Computed properties of SrAgGa2Sn (Imm2)

SrAgGa2Sn was modelled from SrAuGa2Sn (Imm2) by replacing Au by Ag.

Structure relaxed by PBEsol in our DFT code. Relaxed separately: the machine-learned potential SevenNet-l3i5.

Computing times, on virtual CPUs of a shared AMD EPYC server
Method | k-points | One run
PBEsol (our DFT code) | 9×9×9 | 84 s on 1 CPU
r2SCAN (our DFT code) | 9×9×9 | 2.1 min on 1 CPU
MGGAC (VASP) | 9×9×9 | not given
HSE06 (our DFT code) | 7×7×7 | 2.2 min on 4 CPUs
HISS (our DFT code) | 7×7×7 | 1.8 min on 4 CPUs
SevenNet-l3i5 | n/a | under 1 s on 1 CPU
One run is the wall time to compute the 5-atom cell from scratch, at fixed geometry with those k-points, plus any analysis of its bands, orbitals and charges, which differs between methods.

The plasma energy is the unscreened one, from the bands' slopes on the Fermi surface, which was sampled on a fine grid of its own, and not on the k-mesh. It is not the plasmon's energy, which is shifted by transitions between bands. Among metals that have been measured, Drude fits to optical data mostly come within 10% of such values for simple and noble metals. They are up to about 40% lower for transition metals and their compounds, and lower still for strongly correlated ones. The mean over directions is a root mean square. The product ρλ of resistivity and mean free path follows from the Fermi surface alone, which was sampled on a fine grid of its own, and not on the k-mesh. It assumes one mean free path λ for all electrons, and gives neither ρ nor λ by itself. The smaller it is, the less resistivity a thin film's or wire's surfaces add. As a guide to real films it is rough: among metals that have been measured, fits to resistivity against thickness match it for some, and are larger for most, at times tenfold. The mean over directions is a harmonic one.

Method | Formation energy (eV/atom) | Volume per atom (Å³) | Drude plasma energy (mean over directions), in eV | Resistivity times mean free path, ρλ (mean over directions), in 10⁻¹⁶ Ω m²
PBEsol | −0.409 | 22.83 | 4.95 | 17.0
SevenNet-l3i5 | −0.390 | 23.97 | n/a | n/a

It has no band gap in PBEsol. It has none in HSE06 or HISS either. Local-orbital BLYP in the program SIESTA disagrees on the volume per atom, giving 26.37 Å³.

At 0 K, PBEsol finds almost no stiffness against one strain.

Orthorhombic, Imm2 (No. 44), with a = 4.300 Å, b = 4.629 Å, c = 11.469 Å
Ga 2a (0, 0, 0.6090), 2b (1/2, 0, 0.2438)
Sr 2a (0, 0, 0.0060)
Sn 2b (0, 1/2, 0.2578)
Ag 2a (0, 0, 0.3884)